Relaxed structures: Al2SSe2

The crystal structure of Al2SSe2 was changed from Imm2 to I41md or C2/m. The composition was held, and the atoms and the lattice relaxed within each structure's symmetry.

Al2SSe2 (Imm2), relaxed in r2SCAN+D3(BJ) (VASP):
{"group": "Imm2", "cell": {"a": 3.806, "b": 11.327, "c": 5.489}, "sites": [["Al", "4d", 0, 0.1558, 0.0002], ["S", "2a", 0, 0, 0.7672], ["Se", "4d", 0, 0.3385, 0.7732]]}

Al2SSe2 (Imm2), relaxed in rev-vdW-DF2 (VASP):
{"group": "Imm2", "cell": {"a": 3.827, "b": 11.37, "c": 5.492}, "sites": [["Al", "4d", 0, 0.1555, 0.001], ["S", "2a", 0, 0, 0.2395], ["Se", "4d", 0, 0.3416, 0.2222]]}

Al2SSe2 (I41md), relaxed in r2SCAN+D3(BJ) (VASP):
{"group": "I4_1md", "cell": {"a": 6.934, "c": 11.078}, "sites": [["Al", "8b", 0, 0.234, 0.7498], ["S", "4a", 0, 0, 0.3908], ["Se", "8b", 0, 0.2438, 0.9664]]}

Al2SSe2 (I41md), relaxed in rev-vdW-DF2 (VASP):
{"group": "I4_1md", "cell": {"a": 6.969, "c": 11.116}, "sites": [["Al", "8b", 0, 0.2351, 0.7498], ["S", "4a", 0, 0, 0.3882], ["Se", "8b", 0, 0.2422, 0.9677]]}

Al2SSe2 (C2/m), relaxed in rev-vdW-DF2 (VASP):
{"group": "C2/m", "cell": {"a": 19.582, "b": 3.68, "c": 6.316, "beta": 90.16}, "sites": [["Al", "4i", 0.123, 0, 0.5894], ["Al", "4i", 0.1664, 0.5, 0.0127], ["S", "4i", 0.2201, 0, 0.7996], ["Se", "4i", 0.0642, 0.5, 0.7494], ["Se", "4i", 0.1105, 0, 0.2184]]}
